Relaxed structures: Hf2TiN3

In Hf2TiN3, every Hf atom was replaced by Zr or Nb. Each began in the structure of Hf2TiN3, and the atoms and the lattice relaxed within its symmetry.

Nb2TiN3 (P2/m), held on the lattice of Hf2TiN3, relaxed in PBE (VASP):
{"group": "P2/m", "cell": {"a": 5.462, "b": 3.156, "c": 7.71, "beta": 90.07}, "sites": [["N", "1b", 0, 0.5, 0], ["N", "1d", 0.5, 0, 0], ["N", "2m", 0.1745, 0, 0.6738], ["N", "2n", 0.3425, 0.5, 0.33], ["Nb", "1f", 0, 0.5, 0.5], ["Nb", "1g", 0.5, 0, 0.5], ["Nb", "2m", 0.1675, 0, 0.1679], ["Ti", "2n", 0.3317, 0.5, 0.8393]]}
